Relaxed structures: Sr7In3O2

In Sr7In3O2, one In atom in 6 (next to 2 In and 10 Sr) was replaced by Fe, Ge or Sn. All runs used one cell of 24 atoms, in which the atoms and the lattice relaxed.

Sr7In3O2 (P2/m), relaxed in r2SCAN:
{"group": "P2/m", "cell": {"a": 5.116, "b": 5.268, "c": 12.981, "beta": 101.36}, "sites": [["In", "1e", 0.5, 0.5, 0], ["In", "2n", 0.2918, 0.5, 0.5838], ["O", "2m", 0.1032, 0, 0.2061], ["Sr", "1a", 0, 0, 0], ["Sr", "2m", 0.2015, 0, 0.403], ["Sr", "2m", 0.3998, 0, 0.7997], ["Sr", "2n", 0.1019, 0.5, 0.2033]]}

Sr7In3O2 (P2/m), relaxed in PBEsol:
{"group": "P2/m", "cell": {"a": 5.061, "b": 5.204, "c": 12.844, "beta": 101.35}, "sites": [["In", "1e", 0.5, 0.5, 0], ["In", "2n", 0.2923, 0.5, 0.5846], ["O", "2m", 0.1032, 0, 0.2063], ["Sr", "1a", 0, 0, 0], ["Sr", "2m", 0.2017, 0, 0.4035], ["Sr", "2m", 0.3997, 0, 0.7993], ["Sr", "2n", 0.102, 0.5, 0.2039]]}

Sr7In3O2 (P2/m), relaxed in HISS:
{"group": "P2/m", "cell": {"a": 5.083, "b": 5.291, "c": 12.993, "beta": 101.28}, "sites": [["In", "1e", 0.5, 0.5, 0], ["In", "2n", 0.2903, 0.5, 0.5809], ["O", "2m", 0.1032, 0, 0.2061], ["Sr", "1a", 0, 0, 0], ["Sr", "2m", 0.2008, 0, 0.4017], ["Sr", "2m", 0.3999, 0, 0.8001], ["Sr", "2n", 0.102, 0.5, 0.2033]]}

Sr7In3O2 (P2/m), relaxed in HSE06:
{"group": "P2/m", "cell": {"a": 5.102, "b": 5.299, "c": 13.02, "beta": 101.3}, "sites": [["In", "1e", 0.5, 0.5, 0], ["In", "2n", 0.2909, 0.5, 0.582], ["O", "2m", 0.1033, 0, 0.2064], ["Sr", "1a", 0, 0, 0], ["Sr", "2m", 0.2009, 0, 0.4019], ["Sr", "2m", 0.3998, 0, 0.7998], ["Sr", "2n", 0.102, 0.5, 0.2034]]}

Fe substituting for In (next to 2 In and 10 Sr) in Sr7In3O2 (P2/m), 1 in 6, spin-polarized, relaxed in r2SCAN:
24
Lattice="-5.1676 0.0192 5.1942 5.1676 -0.0192 5.1942 2.5358 12.8224 0" pbc="T T T"
Sr 0.072 2.351 2.597
In 2.731 5.272 2.597
In -0.059 7.679 2.597
Sr 2.366 10.469 2.597
Sr -0.015 5.133 4.926
Sr 2.575 7.685 5.038
Sr 5.117 10.299 5.048
Sr -2.577 2.586 5.15
O 0.007 2.639 5.172
Sr 2.591 2.567 5.238
O 5.175 2.62 5.216
O -2.64 10.22 5.189
O 2.528 10.2 5.2
Sr -0.051 10.318 5.341
Sr -0.001 0.031 5.376
Sr -2.593 7.704 5.35
Sr 5.153 5.114 5.463
In -2.578 0.021 7.791
In 2.567 0.025 7.791
Sr -0.019 2.82 7.791
In 2.406 5.486 7.791
Fe -0.073 6.823 7.791
Sr 2.677 10.131 7.791
Sr -0.001 0.031 10.206

Fe substituting for In (next to 2 In and 10 Sr) in Sr7In3O2 (P2/m), 1 in 6, spin-polarized, relaxed in PBEsol:
24
Lattice="-5.0813 0.0104 5.1078 5.0813 -0.0104 5.1078 2.5151 12.7597 0" pbc="T T T"
Sr 0.157 2.43 2.554
In 2.697 5.307 2.554
In -0.019 7.575 2.554
Sr 2.191 10.343 2.554
Sr 5.06 10.197 4.772
Sr -0.012 5.124 4.92
Sr -2.539 2.574 4.971
Sr 2.537 7.656 5.022
O 0.002 2.632 5.09
O 5.083 2.621 5.126
O -2.565 10.163 5.105
O 2.516 10.153 5.111
Sr 0.001 0.011 5.212
Sr 2.543 2.564 5.245
Sr -2.544 7.667 5.194
Sr 5.069 5.114 5.296
Sr -0.021 10.208 5.444
In -2.53 0.046 7.662
In 2.535 0.059 7.662
Sr -0.131 2.725 7.662
In 2.325 5.421 7.662
Fe -0.053 6.831 7.662
Sr 2.848 10.163 7.662
Sr 0.001 0.011 10.112

Fe substituting for In (next to 2 In and 10 Sr) in Sr7In3O2 (P2/m), 1 in 6, spin-polarized, relaxed in HISS:
24
Lattice="-5.1749 0.0073 5.2342 5.1749 -0.0073 5.2342 2.5688 12.7403 0" pbc="T T T"
Sr 0.057 2.365 2.617
In 2.673 5.279 2.617
In -0.029 7.566 2.617
Sr 2.434 10.388 2.617
Sr -0.008 5.08 4.994
Sr 2.592 7.64 5.112
Sr 5.158 10.269 5.142
Sr -2.586 2.561 5.193
O 0.001 2.615 5.213
O -2.603 10.139 5.236
O 2.572 10.132 5.232
Sr 2.589 2.554 5.275
O 5.176 2.608 5.256
Sr -0.017 10.276 5.327
Sr 0.001 0.042 5.394
Sr -2.583 7.648 5.356
Sr 5.167 5.073 5.474
In 2.57 0.036 7.851
Sr -0.031 2.796 7.851
In 2.472 5.452 7.851
Fe -0.033 6.743 7.851
Sr 2.69 10.097 7.851
In -0.01 12.742 7.851
Sr 0.001 0.042 10.309

Fe substituting for In (next to 2 In and 10 Sr) in Sr7In3O2 (P2/m), 1 in 6, spin-polarized, relaxed in HSE06:
24
Lattice="-5.1525 0.0105 5.2179 5.1525 -0.0105 5.2179 2.5503 12.9211 0" pbc="T T T"
Sr 0.075 2.367 2.609
In 2.695 5.337 2.609
In -0.034 7.706 2.609
Sr 2.428 10.519 2.609
Sr -0.01 5.14 4.945
Sr 2.569 7.761 5.105
Sr 5.125 10.402 5.104
Sr -2.574 2.597 5.162
O 5.156 2.647 5.241
O 0.003 2.658 5.194
O -2.604 10.284 5.216
O 2.549 10.274 5.22
Sr 2.579 2.586 5.274
Sr -2.583 7.771 5.33
Sr -0.027 10.412 5.332
Sr -0.001 0.036 5.383
Sr 5.143 5.13 5.491
In -2.561 0.014 7.827
In 2.564 0.02 7.827
Sr -0.049 2.824 7.827
In 2.431 5.473 7.827
Fe -0.033 6.981 7.827
Sr 2.664 10.236 7.827
Sr -0.001 0.036 10.271

Ge substituting for In (next to 2 In and 10 Sr) in Sr7In3O2 (P2/m), 1 in 6, relaxed in r2SCAN:
24
Lattice="-5.1217 0.0012 5.2274 5.1217 -0.0012 5.2274 2.5568 12.5823 0" pbc="T T T"
Sr 2.555 12.576 0.136
In 2.557 0.004 2.614
Sr 0.025 2.707 2.614
In 2.512 5.271 2.614
In -0.003 7.281 2.614
Sr 2.467 9.875 2.614
In 0.01 12.577 2.614
Sr 5.116 5.12 5.031
Sr -2.575 7.49 5.144
Sr 5.117 10.037 5.108
Sr 2.555 12.576 5.091
Sr -2.559 2.537 5.215
Sr 2.563 2.535 5.24
O 0.003 2.621 5.237
O 5.124 2.62 5.218
O -2.565 9.962 5.225
O 2.556 9.96 5.23
Sr 2.547 7.489 5.311
Sr -0.005 10.038 5.347
Sr -0.006 5.121 5.424
Sr -0.005 2.371 7.841
In 2.62 5.167 7.841
Ge -0.026 7.504 7.841
Sr 2.657 10.132 7.841

Ge substituting for In (next to 2 In and 10 Sr) in Sr7In3O2 (P2/m), 1 in 6, relaxed in PBEsol:
24
Lattice="-5.0674 0.0003 5.1684 5.0674 -0.0003 5.1684 2.5319 12.4454 0" pbc="T T T"
Sr 2.53 12.439 0.139
In -2.52 0 2.584
In 2.533 0.006 2.584
Sr 0.035 2.693 2.584
In 2.496 5.216 2.584
In -0.005 7.209 2.584
Sr 2.408 9.756 2.584
Sr 5.063 5.067 4.984
Sr 5.065 9.922 5.019
Sr 2.53 12.439 5.029
Sr -2.531 2.511 5.147
Sr -2.545 7.403 5.084
Sr 2.537 2.51 5.19
O 0.003 2.592 5.177
O 5.07 2.591 5.16
O -2.536 9.856 5.166
O 2.531 9.855 5.171
Sr 2.522 7.403 5.253
Sr -0.002 9.923 5.318
Sr -0.005 5.067 5.353
Sr -0.014 2.36 7.753
In 2.582 5.11 7.753
Ge -0.033 7.396 7.753
Sr 2.667 10.019 7.753

Ge substituting for In (next to 2 In and 10 Sr) in Sr7In3O2 (P2/m), 1 in 6, relaxed in HSE06:
24
Lattice="-5.1076 -0.0012 5.2568 5.1076 0.0012 5.2568 2.5557 12.6187 0" pbc="T T T"
Sr 2.554 12.613 0.106
In -2.542 -0.001 2.628
In 2.549 0.003 2.628
Sr 0.02 2.683 2.628
In 2.533 5.291 2.628
In -0.002 7.309 2.628
Sr 2.46 9.939 2.628
Sr 5.104 5.124 5.098
Sr 5.11 10.067 5.135
Sr -2.553 2.542 5.243
Sr -2.561 7.52 5.198
Sr 2.554 12.613 5.151
Sr 2.554 2.543 5.271
O 0.001 2.631 5.259
O 5.108 2.632 5.254
Sr 2.547 7.522 5.316
O -2.551 9.985 5.257
O 2.556 9.986 5.257
Sr -0.003 5.123 5.415
Sr 0.003 10.066 5.379
Sr -0.012 2.417 7.885
In 2.579 5.223 7.885
Ge -0.008 7.457 7.885
Sr 2.667 10.135 7.885

Sn substituting for In (next to 2 In and 10 Sr) in Sr7In3O2 (P2/m), 1 in 6, relaxed in r2SCAN:
24
Lattice="-5.1153 -0.0004 5.2669 5.1153 0.0004 5.2669 2.5588 12.6603 0" pbc="T T T"
Sr 0 -0.001 0.046
In -2.554 0.01 2.633
In 2.556 0.007 2.633
Sr 0.025 2.598 2.633
In 2.528 5.248 2.633
In 0.001 7.381 2.633
Sr 2.453 10.062 2.633
Sr 0 -0.001 5.221
Sr -2.557 2.534 5.245
Sr 5.116 5.112 5.211
Sr -2.556 7.55 5.246
Sr 5.116 10.13 5.168
Sr 2.558 2.534 5.289
O 0 2.621 5.262
O 5.115 2.621 5.272
Sr 0.001 5.112 5.323
Sr 2.559 7.55 5.287
O -2.557 10.041 5.267
O 2.559 10.041 5.267
Sr 0.001 10.129 5.366
Sr -0.023 2.495 7.9
In 2.589 5.227 7.9
Sn -0.004 7.46 7.9
Sr 2.664 10.142 7.9

Sn substituting for In (next to 2 In and 10 Sr) in Sr7In3O2 (P2/m), 1 in 6, relaxed in PBEsol:
24
Lattice="-5.062 -0.0007 5.2066 5.062 0.0007 5.2066 2.5328 12.5135 0" pbc="T T T"
Sr 0 -0.001 0.047
In -2.529 0.01 2.603
In 2.531 0.006 2.603
Sr 0.024 2.583 2.603
In 2.505 5.185 2.603
In 0.001 7.305 2.603
Sr 2.42 9.932 2.603
Sr 5.064 10.008 5.101
Sr 0 -0.001 5.16
Sr -2.531 2.507 5.185
Sr 2.531 2.508 5.228
O 0 2.591 5.202
O 5.062 2.592 5.211
Sr 5.063 5.059 5.157
Sr -2.529 7.455 5.186
Sr 2.533 7.456 5.227
O -2.529 9.924 5.207
O 2.533 9.925 5.207
Sr 0.001 5.058 5.257
Sr 0.002 10.007 5.312
Sr -0.023 2.483 7.81
In 2.559 5.163 7.81
Sn -0.003 7.369 7.81
Sr 2.646 10.013 7.81

Sn substituting for In (next to 2 In and 10 Sr) in Sr7In3O2 (P2/m), 1 in 6, relaxed in HSE06:
24
Lattice="-5.1077 -0.0007 5.2918 5.1077 0.0007 5.2918 2.5556 12.6907 0" pbc="T T T"
Sr 2.555 12.689 0.038
In -2.551 0.011 2.646
In 2.552 0.005 2.646
Sr 0.022 2.594 2.646
In 2.533 5.277 2.646
In 0 7.39 2.646
Sr 2.457 10.094 2.646
Sr 5.109 5.114 5.243
Sr 5.11 10.154 5.199
Sr -2.554 2.538 5.272
Sr 2.554 2.539 5.312
O 0 2.63 5.283
O 5.107 2.631 5.301
Sr 0.001 5.113 5.341
Sr -2.552 7.58 5.276
Sr 2.555 7.58 5.308
O -2.552 10.061 5.292
O 2.556 10.061 5.292
Sr 2.555 12.689 5.253
Sr 0.002 10.153 5.385
Sr -0.022 2.51 7.938
In 2.574 5.262 7.938
Sn -0.001 7.451 7.938
Sr 2.655 10.16 7.938
